Relaxed structures: Pt2Si

In Pt2Si, every Pt atom was replaced by Ni or Pd. Each began in the structure of Pt2Si, and the atoms and the lattice relaxed within its symmetry.

Ni2Si (I4/mmm), relaxed in PBEsol (VASP):
{"group": "I4/mmm", "cell": {"a": 3.623, "c": 5.526}, "sites": [["Ni", "4d", 0, 0.5, 0.25], ["Si", "2a", 0, 0, 0]]}

Ni2Si (I4/mmm), relaxed in LDA (ABINIT):
{"group": "I4/mmm", "cell": {"a": 3.581, "c": 5.475}, "sites": [["Ni", "4d", 0, 0.5, 0.25], ["Si", "2a", 0, 0, 0]]}

Pd2Si (Fm-3m), relaxed in LDA (ABINIT):
{"group": "Fm-3m", "cell": {"a": 5.609}, "sites": [["Pd", "8c", 0.25, 0.25, 0.25], ["Si", "4a", 0, 0, 0]]}

Ni2Si (I4/mmm), held on the lattice of Pt2Si, spin-polarized, relaxed in PBEsol (VASP):
{"group": "I4/mmm", "cell": {"a": 3.93, "c": 5.943}, "sites": [["Ni", "4d", 0, 0.5, 0.25], ["Si", "2a", 0, 0, 0]]}

Ni2Si (I4/mmm), held on the lattice of Pt2Si, spin-polarized, relaxed in LDA (ABINIT):
{"group": "I4/mmm", "cell": {"a": 3.903, "c": 5.902}, "sites": [["Ni", "4d", 0, 0.5, 0.25], ["Si", "2a", 0, 0, 0]]}
